Relaxed structures: TiPt8

The amount of Ni in TiPt8 was varied, by putting it in place of one Pt atom (next to 11 Pt and 1 Ti) in cells of 27, 18 and 9 atoms. In each cell the atoms and the lattice relaxed.

TiPt8 (I4/mmm), relaxed in PBEsol (VASP):
{"group": "I4/mmm", "cell": {"a": 8.296, "c": 3.892}, "sites": [["Pt", "8h", 0.1622, 0.1622, 0.5], ["Pt", "8i", 0, 0.3293, 0], ["Ti", "2a", 0, 0, 0]]}

Ni substituting for Pt (next to 11 Pt and 1 Ti) in TiPt8 (I4/mmm), 4.17% Ni, relaxed in PBEsol (VASP):
{"group": "Imm2", "cell": {"a": 8.291, "b": 11.627, "c": 8.258}, "sites": [["Ni", "2a", 0, 0, 0.6682], ["Pt", "2a", 0, 0, 0.334], ["Pt", "4c", 0.1623, 0.5, 0.8383], ["Pt", "4c", 0.1641, 0.5, 0.1622], ["Pt", "4c", 0.1706, 0.5, 0.5004], ["Pt", "4d", 0, 0.3324, 0.6713], ["Pt", "4d", 0, 0.3334, 0.3293], ["Pt", "8e", 0.1602, 0.1631, 0.8354], ["Pt", "8e", 0.1622, 0.1671, 0.162], ["Pt", "8e", 0.1693, 0.1655, 0.5015], ["Ti", "2a", 0, 0, 0.9994], ["Ti", "4d", 0, 0.3326, 0]]}

Ni substituting for Pt (next to 11 Pt and 1 Ti) in TiPt8 (I4/mmm), 6.25% Ni, relaxed in PBEsol (VASP):
18
Lattice="-4.1217 4.1403 1.9294 4.1217 4.1403 1.9294 0 0.0067 -7.7319" pbc="T T T"
Pt 1.335 1.356 -5.802
Ti -0.001 0.003 -3.866
Pt 0.01 2.741 -3.884
Pt 2.763 2.817 -3.911
Pt 0.018 5.542 -3.886
Pt 2.769 5.476 -3.912
Pt 1.337 1.354 -1.933
Pt -1.404 4.144 -1.937
Pt 1.415 4.144 -1.937
Pt 1.337 6.933 -1.94
Pt 0.018 2.745 0.013
Pt 2.769 2.811 0.038
Pt 0.01 5.546 0.011
Pt 2.763 5.47 0.038
Pt -1.37 4.14 1.929
Ni 1.386 4.14 1.929
Ti 4.118 4.14 1.929
Pt 1.335 6.932 1.929

Ni substituting for Pt (next to 11 Pt and 1 Ti) in TiPt8 (I4/mmm), 12.5% Ni, relaxed in PBEsol (VASP):
9
Lattice="0 0 3.8406 4.0915 -4.1367 1.9203 4.0915 4.1367 -1.9203" pbc="T T T"
Pt 2.734 0 0
Ni 5.475 0 0
Ti 8.171 0 0
Pt 5.42 2.774 0
Pt 4.118 -1.386 1.92
Pt 6.821 -1.315 1.92
Pt 6.821 1.315 1.92
Pt 4.118 1.386 1.92
Pt 5.42 -2.774 3.841
